Relaxed structures: Ca5MgGa2

In Ca5MgGa2, one Ca atom in 20 (14-fold site) was replaced by Sr or Cd. All runs used one cell of 32 atoms, in which the atoms and the lattice relaxed.

Ca5MgGa2 (Fmmm), relaxed in r2SCAN:
{"group": "Fmmm", "cell": {"a": 11.448, "b": 11.453, "c": 15.478}, "sites": [["Ca", "8e", 0.25, 0.25, 0], ["Ca", "16m", 0, 0.1712, 0.1359], ["Ca", "16n", 0.1714, 0, 0.3644], ["Ga", "8g", 0.1123, 0, 0], ["Ga", "8h", 0, 0.113, 0.5], ["Mg", "8f", 0.25, 0.25, 0.25]]}

Ca5MgGa2 (Fmmm), relaxed in PBEsol:
{"group": "Fmmm", "cell": {"a": 11.379, "b": 11.38, "c": 15.068}, "sites": [["Ca", "8e", 0.25, 0.25, 0], ["Ca", "16m", 0, 0.1694, 0.1368], ["Ca", "16n", 0.1697, 0, 0.3635], ["Ga", "8g", 0.1155, 0, 0], ["Ga", "8h", 0, 0.1161, 0.5], ["Mg", "8f", 0.25, 0.25, 0.25]]}

Ca5MgGa2 (Fmmm), relaxed in HSE06:
{"group": "Fmmm", "cell": {"a": 11.522, "b": 11.524, "c": 15.611}, "sites": [["Ca", "8e", 0.25, 0.25, 0], ["Ca", "16m", 0, 0.1719, 0.1363], ["Ca", "16n", 0.1719, 0, 0.3639], ["Ga", "8g", 0.1118, 0, 0], ["Ga", "8h", 0, 0.1123, 0.5], ["Mg", "8f", 0.25, 0.25, 0.25]]}

Sr substituting for Ca (14-fold site) in Ca5MgGa2 (Fmmm), 1 in 20, relaxed in r2SCAN:
{"group": "C2/m", "cell": {"a": 11.47, "b": 15.56, "c": 11.472, "beta": 90.09}, "sites": [["Ca", "2b", 0, 0.5, 0], ["Ca", "2c", 0, 0, 0.5], ["Ca", "2d", 0, 0.5, 0.5], ["Ca", "8j", 0.0775, 0.3641, 0.25], ["Ca", "8j", 0.0803, 0.1367, 0.7471], ["Ca", "8j", 0.247, 0.3628, 0.9193], ["Ca", "8j", 0.2498, 0.1361, 0.4224], ["Ga", "4i", 0.1381, 0.5, 0.7489], ["Ga", "4i", 0.1394, 0, 0.2537], ["Ga", "4i", 0.2463, 0.5, 0.1388], ["Ga", "4i", 0.2488, 0.5, 0.3625], ["Mg", "4g", 0, 0.2496, 0], ["Mg", "4h", 0, 0.2508, 0.5], ["Sr", "2a", 0, 0, 0]]}

Sr substituting for Ca (14-fold site) in Ca5MgGa2 (Fmmm), 1 in 20, relaxed in PBEsol:
{"group": "C2/m", "cell": {"a": 11.38, "b": 15.201, "c": 11.38, "beta": 90.07}, "sites": [["Ca", "2b", 0, 0.5, 0], ["Ca", "2c", 0, 0, 0.5], ["Ca", "2d", 0, 0.5, 0.5], ["Ca", "8j", 0.079, 0.363, 0.2501], ["Ca", "8j", 0.0819, 0.1375, 0.7472], ["Ca", "8j", 0.2472, 0.362, 0.9177], ["Ca", "8j", 0.2499, 0.1371, 0.4208], ["Ga", "4i", 0.1352, 0.5, 0.7488], ["Ga", "4i", 0.1365, 0, 0.2537], ["Ga", "4i", 0.2461, 0.5, 0.1361], ["Ga", "4i", 0.2486, 0.5, 0.3653], ["Mg", "4g", 0, 0.2496, 0], ["Mg", "4h", 0, 0.2506, 0.5], ["Sr", "2a", 0, 0, 0]]}

Sr substituting for Ca (14-fold site) in Ca5MgGa2 (Fmmm), 1 in 20, relaxed in HSE06:
{"group": "C2/m", "cell": {"a": 11.536, "b": 15.698, "c": 11.543, "beta": 90.13}, "sites": [["Ca", "2b", 0, 0.5, 0], ["Ca", "2c", 0, 0, 0.5], ["Ca", "2d", 0, 0.5, 0.5], ["Ca", "8j", 0.0769, 0.3636, 0.25], ["Ca", "8j", 0.0798, 0.1372, 0.7471], ["Ca", "8j", 0.2469, 0.3623, 0.9198], ["Ca", "8j", 0.2498, 0.1366, 0.423], ["Ga", "4i", 0.1389, 0.5, 0.7488], ["Ga", "4i", 0.1399, 0, 0.2535], ["Ga", "4i", 0.2465, 0.5, 0.1391], ["Ga", "4i", 0.2486, 0.5, 0.3619], ["Mg", "4g", 0, 0.2492, 0], ["Mg", "4h", 0, 0.2508, 0.5], ["Sr", "2a", 0, 0, 0]]}

Cd substituting for Ca (14-fold site) in Ca5MgGa2 (Fmmm), 1 in 20, relaxed in r2SCAN:
{"group": "C2/m", "cell": {"a": 11.447, "b": 15.215, "c": 11.46, "beta": 90.09}, "sites": [["Ca", "2b", 0, 0.5, 0], ["Ca", "2c", 0, 0, 0.5], ["Ca", "2d", 0, 0.5, 0.5], ["Ca", "8j", 0.0739, 0.1299, 0.2384], ["Ca", "8j", 0.0801, 0.3639, 0.7466], ["Ca", "8j", 0.2373, 0.13, 0.9268], ["Ca", "8j", 0.2471, 0.3634, 0.4188], ["Cd", "2a", 0, 0, 0], ["Ga", "4i", 0.1343, 0.5, 0.2468], ["Ga", "4i", 0.1376, 0, 0.7452], ["Ga", "4i", 0.245, 0.5, 0.8626], ["Ga", "4i", 0.2464, 0, 0.3668], ["Mg", "4g", 0, 0.2595, 0], ["Mg", "4h", 0, 0.2454, 0.5]]}

Cd substituting for Ca (14-fold site) in Ca5MgGa2 (Fmmm), 1 in 20, relaxed in PBEsol:
{"group": "C2/m", "cell": {"a": 11.342, "b": 14.902, "c": 11.351, "beta": 90.03}, "sites": [["Ca", "2b", 0, 0.5, 0], ["Ca", "2c", 0, 0, 0.5], ["Ca", "2d", 0, 0.5, 0.5], ["Ca", "8j", 0.0753, 0.1315, 0.7622], ["Ca", "8j", 0.0824, 0.363, 0.2539], ["Ca", "8j", 0.2372, 0.1316, 0.0753], ["Ca", "8j", 0.2471, 0.3626, 0.5831], ["Cd", "2a", 0, 0, 0], ["Ga", "4i", 0.1315, 0.5, 0.7535], ["Ga", "4i", 0.1341, 0, 0.2537], ["Ga", "4i", 0.2455, 0, 0.6308], ["Ga", "4i", 0.2462, 0.5, 0.1339], ["Mg", "4g", 0, 0.2601, 0], ["Mg", "4h", 0, 0.2449, 0.5]]}

Cd substituting for Ca (14-fold site) in Ca5MgGa2 (Fmmm), 1 in 20, relaxed in HSE06:
{"group": "C2/m", "cell": {"a": 11.539, "b": 15.26, "c": 11.557, "beta": 90.1}, "sites": [["Ca", "2b", 0, 0.5, 0], ["Ca", "2c", 0, 0, 0.5], ["Ca", "2d", 0, 0.5, 0.5], ["Ca", "8j", 0.0736, 0.1308, 0.2398], ["Ca", "8j", 0.0803, 0.3639, 0.747], ["Ca", "8j", 0.2385, 0.131, 0.9265], ["Ca", "8j", 0.2475, 0.3633, 0.4192], ["Cd", "2a", 0, 0, 0], ["Ga", "4i", 0.1342, 0.5, 0.2467], ["Ga", "4i", 0.1371, 0, 0.7465], ["Ga", "4i", 0.2461, 0, 0.3671], ["Ga", "4i", 0.2471, 0.5, 0.8639], ["Mg", "4g", 0, 0.2585, 0], ["Mg", "4h", 0, 0.2461, 0.5]]}
